Relaxed structures: RbYTe2

In RbYTe2, every Y atom was replaced by Ga, Au or Bi. Each began in the structure of RbYTe2, and the atoms and the lattice relaxed within its symmetry.

RbYTe2 (P63/mmc), relaxed in PBEsol:
{"group": "P6_3/mmc", "cell": {"a": 4.438, "c": 16.836}, "sites": [["Rb", "2c", "1/3", "2/3", 0.25], ["Te", "4f", "1/3", "2/3", 0.6008], ["Y", "2a", 0, 0, 0]]}

RbAuTe2 (P63/mmc), held on the lattice of RbYTe2, relaxed in PBEsol:
{"group": "P6_3/mmc", "cell": {"a": 4.441, "c": 16.827}, "sites": [["Au", "2a", 0, 0, 0], ["Rb", "2c", "1/3", "2/3", 0.25], ["Te", "4f", "1/3", "2/3", 0.5806]]}
